Relaxed structures: SrAgP

In SrAgP, every Ag atom was replaced by Li or Cu. Each began in the structure of SrAgP, and the atoms and the lattice relaxed within its symmetry.

SrAgP (P63/mmc), relaxed in PBEsol (VASP):
{"group": "P6_3/mmc", "cell": {"a": 4.353, "c": 8.242}, "sites": [["Ag", "2d", "1/3", "2/3", 0.75], ["P", "2c", "1/3", "2/3", 0.25], ["Sr", "2a", 0, 0, 0]]}

SrAgP (P63/mmc), relaxed in LDA (GPAW):
{"group": "P6_3/mmc", "cell": {"a": 4.306, "c": 8.158}, "sites": [["Ag", "2d", "1/3", "2/3", 0.75], ["P", "2c", "1/3", "2/3", 0.25], ["Sr", "2a", 0, 0, 0]]}

SrCuP (P63/mmc), relaxed in PBEsol (VASP):
{"group": "P6_3/mmc", "cell": {"a": 4.067, "c": 8.442}, "sites": [["Cu", "2d", "1/3", "2/3", 0.75], ["P", "2c", "1/3", "2/3", 0.25], ["Sr", "2a", 0, 0, 0]]}
